Trigonal AgPd5Al9 from first principles

This crystal was built from Au2Al3 (P-3m1) by replacing Au by Ag, then replacing 83.3% of the Ag by Pd in an ordered pattern.

Method
The geometry is from r2SCAN (our DFT code, 500 eV cutoff) under symmetry constraints. Values from the hybrid HSE06 (our DFT code) follow a separate relaxation.

Computing times, on virtual CPUs of a shared AMD EPYC server
Method | k-points | One run
r2SCAN (our DFT code) | 6×6×6 | 2.4 min on 1 CPU
TM (VASP) | 6×6×6 | not given
r2SCAN+SOC (our DFT code) | 6×6×6 | 2.2 min on 2 CPUs
HSE03+SOC (our DFT code) | 6×6×6 | 7.1 min on 16 CPUs
HSE06 (our DFT code) | 6×6×6 | 90 s on 8 CPUs
One run is the wall time to compute the 15-atom cell from scratch, at fixed geometry with those k-points, plus any analysis of its bands, orbitals and charges, which differs between methods.

HSE06 tends to make a metal's bands too wide and its moments too large, so a GGA is often nearer to measurement. The density of states is a broadened average over interpolated bands, and can be 20% or more from the value at the Fermi level itself.

Structure
The crystal is trigonal (R3). Its primitive cell in fractional coordinates:
a, b, c = 6.694, 6.694, 6.694 Å; α, β, γ = 66.64°, 66.64°, 66.64°
Al 0.9985 0.0052 0.0114
Al 0.3385 0.3448 0.3318
Al 0.6781 0.6652 0.6719
Al 0.8691 0.2249 0.5472
Al 0.2139 0.5358 0.8916
Al 0.5582 0.8805 0.2025
Al 0.7835 0.4502 0.1169
Al 0.1143 0.781 0.4477
Al 0.4528 0.1194 0.7861
Pd 0.7132 0.0508 0.3896
Pd 0.0563 0.3798 0.7174
Pd 0.3841 0.723 0.0465
Pd 0.9461 0.6128 0.2794
Pd 0.6148 0.2814 0.9481
Ag 0.2785 0.9452 0.6119

Properties
Formation energy (eV/atom): r2SCAN gives −0.686, HSE06 gives −0.782
Volume per atom (Å³): r2SCAN gives 16.16, HSE06 gives 16.17
Density of states within 0.4 eV of E_F (states/eV per atom): r2SCAN gives 0.21, HSE06 gives 0.18

It has no band gap in r2SCAN, and the states at the Fermi level are mainly Al p and Pd d. It has none in HSE03+SOC or HSE06 either. The force field EAM disagrees on the volume per atom, giving 17.97 Å³.

Stability
At 0 K, the machine-learned potential PET-MAD-S 1.6 finds no imaginary vibration at the zone centre. Its r2SCAN energy of mixing from Ag2Al3 and Pd2Al3 in the P-3m1 structure is −19 meV/atom.